Relaxed structures: Sb2SeTe2

The amount of Br in a sheet of strained Sb2SeTe2 was varied, by putting it in place of one Se atom in cells of 35 and 20 atoms. In each cell the atoms relaxed at a fixed lattice.

A sheet of Sb2SeTe2, under +0.75% of biaxial strain in its plane, relaxed in PBEsol (VASP):
5
Lattice="4.1885 0 0 -2.0943 3.6274 0 0 0 20.2452" pbc="T T F"
Te 0 2.418 6.532
Sb 2.094 1.209 8.27
Te 0 0 10.269
Sb 0 2.418 12.27
Se 2.094 1.209 13.7

Br substituting for Se in a sheet of Sb2SeTe2, under +0.75% of biaxial strain in its plane, 14.3% Br, relaxed in PBEsol (VASP):
35
Lattice="-10.4714 3.6274 0 2.0943 -10.8822 0 0 0 20.2452" pbc="T T F"
Te -8.383 -4.857 6.537
Te -4.203 -4.821 6.537
Te 0 -4.837 6.537
Te -8.357 2.423 6.537
Te -2.098 -8.477 6.556
Te -6.27 -1.206 6.556
Te -2.104 -1.2 6.556
Sb -2.138 -6.038 8.218
Sb -8.362 -2.46 8.218
Sb 0.029 -2.384 8.218
Sb 0.008 -9.694 8.306
Sb -6.283 -6.046 8.297
Sb -4.211 -2.415 8.306
Sb -6.268 1.227 8.306
Te -4.191 -7.24 10.253
Te -0.022 -7.242 10.296
Te -6.294 -3.637 10.253
Te -2.072 -3.614 10.296
Te -8.377 -0.025 10.296
Te -4.189 0 10.287
Te -10.457 3.622 10.253
Sb -8.523 -4.762 12.204
Sb -4.051 -4.747 12.204
Sb -8.369 2.254 12.204
Sb -2.135 -8.458 12.273
Sb 0 -4.837 12.317
Sb -6.267 -1.247 12.273
Sb -2.069 -1.177 12.273
Se -0.044 -9.62 13.679
Se -2.099 -6.009 13.692
Se -8.407 -2.441 13.692
Se -4.121 -2.406 13.679
Se 0.034 -2.432 13.692
Se -6.306 1.145 13.679
Br -6.283 -6.046 13.801

Br substituting for Se in a sheet of Sb2SeTe2, under +0.75% of biaxial strain in its plane, 25% Br, spin-polarized, relaxed in PBEsol (VASP):
20
Lattice="8.3771 0 0 -4.1885 7.2548 0 0 0 20.2452" pbc="T T F"
Te 0.018 2.408 6.533
Te 4.171 2.408 6.533
Te 2.094 6.046 6.537
Te -2.094 6.066 6.533
Sb 6.283 1.196 8.235
Sb 0.011 4.843 8.235
Sb 4.177 4.843 8.235
Sb 2.094 1.209 8.25
Te -2.094 3.627 10.349
Te 2.094 3.639 10.266
Te 0.01 7.249 10.266
Te 4.179 7.249 10.266
Sb -0.08 2.464 12.244
Sb 4.269 2.464 12.244
Sb -2.094 5.953 12.244
Sb 2.094 6.046 12.225
Se 6.283 1.264 13.681
Se -0.048 4.809 13.681
Se 4.236 4.809 13.681
Br 2.094 1.209 13.922
